Tetragonal MnIr4CuCd2 from first principles

MnIr4CuCd2 was derived from MnRh4CuGa2 (P4/mmm) by replacing Rh by Ir, then replacing Ga by Cd.

How was it computed?
The geometry is from r2SCAN (VASP, 500 eV cutoff) under symmetry constraints. Values from PBEsol (VASP) and the machine-learned potential PET-OMat-S follow a separate relaxation.

Computing times, on virtual CPUs of a shared Intel Xeon server
Method | k-points | One run
r2SCAN (VASP) | 8×8×3 | not given
PBEsol (VASP) | 8×8×3 | not given
PET-OMat-S | n/a | under 1 s on 1 CPU
PBEsol+DMFT (w2dynamics) | 10×10×6 | 7.1 min on 8 CPUs
One run is the wall time to compute the 16-atom cell from scratch, at fixed geometry with those k-points, plus any analysis of its bands, orbitals and charges, which differs between methods. DMFT's k-points and times are for primitive cells, which can have fewer atoms, and one run covers its bands and all the iterations of its loop.

The cell's proportions changed by 39% as it relaxed. r2SCAN tends to overstate a metal's moments. The formation energy's elemental references include antiferromagnetic fcc Mn. Bulk MnIr4CuCd2 was computed with one antiparallel order, which can lower its symmetry. At its relaxed geometry under PBEsol, the parallel order ends within 15 meV per magnetic atom, so the true order is left open. That test may not hold for r2SCAN, which finds much larger moments.

Where are the atoms?
The crystal is tetragonal, P4/mmm (No. 123), with a = 3.923 Å, c = 15.768 Å. Its sites are Mn 1a (0, 0, 0), 1b (0, 0, 1/2); Cu 2h (1/2, 1/2, 0.2501); Cd 2g (0, 0, 0.2501), 1c (1/2, 1/2, 0), 1d (1/2, 1/2, 1/2); Ir 4i (0, 1/2, 0.1246), 4i (0, 1/2, 0.3761).

What is known of its stability?
At 0 K, PET-OMat-S finds no imaginary vibration in a supercell of 64 atoms. In r2SCAN it is unstable against its elements.

What does the calculation predict?
Method | Formation energy (eV/atom) | Spin moment per atom (μB) | Volume per atom (Å³) | Bulk modulus (GPa)
r2SCAN | 0.170 | 0.15 | 15.17 | n/a
PBEsol | 0.259 | 0.00 | 14.65 | n/a
PET-OMat-S | 0.223 | n/a | 15.32 | 171

It has no band gap in r2SCAN, and the states at the Fermi level are mainly Ir d. With 10×10×4 k-points in place of 8×8×3, r2SCAN gives a spin moment per atom of 0.00 μB. Dynamical mean-field theory (PBEsol+DMFT in w2dynamics; U = 6 eV and J = 0.76 eV on Mn d) describes the paramagnet at 600 K. Such results depend on U and J. The paramagnet is a metal whose carriers scatter off the localised d electrons of Mn, so no mass enhancement is given. It has unscreened d moments of up to 3.4 μB.